Relaxed structures: CrNbCSi

Biaxial strain was applied to CrNbCSi in the (0001) plane. Positive strain is tensile. Indices refer to the conventional cell of the ordered crystal (R3m). The atoms and the rest of the lattice relaxed, so that the only stress is the imposed one.

CrNbCSi (R3m), -2% biaxial strain in the (0001) plane, relaxed in PBEsol (VASP):
{"group": "R3m", "cell": {"a": 2.91, "c": 19.485}, "sites": [["C", "3a", 0, 0, 0.2405], ["Cr", "3a", 0, 0, 0.5252], ["Nb", "3a", 0, 0, 0.977], ["Si", "3a", 0, 0, 0.7573]]}

CrNbCSi (R3m), -1% biaxial strain in the (0001) plane, spin-polarized, relaxed in PBEsol (VASP):
{"group": "R3m", "cell": {"a": 2.94, "c": 19.32}, "sites": [["C", "3a", 0, 0, 0.7595], ["Cr", "3a", 0, 0, 0.4744], ["Nb", "3a", 0, 0, 0.0234], ["Si", "3a", 0, 0, 0.2427]]}

CrNbCSi (R3m), +1% biaxial strain in the (0001) plane, spin-polarized, relaxed in PBEsol (VASP):
{"group": "R3m", "cell": {"a": 2.999, "c": 18.986}, "sites": [["C", "3a", 0, 0, 0.2404], ["Cr", "3a", 0, 0, 0.5261], ["Nb", "3a", 0, 0, 0.976], ["Si", "3a", 0, 0, 0.7574]]}

CrNbCSi (R3m), +2% biaxial strain in the (0001) plane, spin-polarized, relaxed in PBEsol (VASP):
{"group": "R3m", "cell": {"a": 3.029, "c": 18.812}, "sites": [["C", "3a", 0, 0, 0.7595], ["Cr", "3a", 0, 0, 0.4737], ["Nb", "3a", 0, 0, 0.0242], ["Si", "3a", 0, 0, 0.2426]]}

CrNbCSi (R3m), +2% biaxial strain in the (0001) plane, other dimensions held, spin-polarized, relaxed in PBEsol (VASP):
{"group": "R3m", "cell": {"a": 3.029, "c": 19.156}, "sites": [["C", "3a", 0, 0, 0.7594], ["Cr", "3a", 0, 0, 0.473], ["Nb", "3a", 0, 0, 0.0245], ["Si", "3a", 0, 0, 0.243]]}
